Relaxed structures: GeBi2Te4

In a sheet of GeBi2Te4, every Bi atom was replaced by Sc, Ga or Sb. Each began in the structure of GeBi2Te4, and the atoms and the in-plane lattice relaxed within its symmetry.

A sheet of GeBi2Te4, relaxed in LAK (VASP):
7
Lattice="0 4.4228 0 -3.8303 -2.2114 0 0 0 24.2009" pbc="T T F"
Te 0 0 6.088
Ge -2.554 0 7.442
Te -1.277 2.211 10.11
Bi 0 0 11.87
Te -2.554 0 14.023
Bi -1.277 2.211 16.176
Te 0 0 17.925

A sheet of GeSb2Te4, relaxed in LAK (VASP):
7
Lattice="0 4.3343 0 -3.7536 -2.1672 0 0 0 23.6388" pbc="T T F"
Te 0 0 5.848
Ge -2.502 0 7.245
Te -1.251 2.167 9.956
Sb 0 0 11.685
Te -2.502 0 13.752
Sb -1.251 2.167 15.816
Te 0 0 17.535
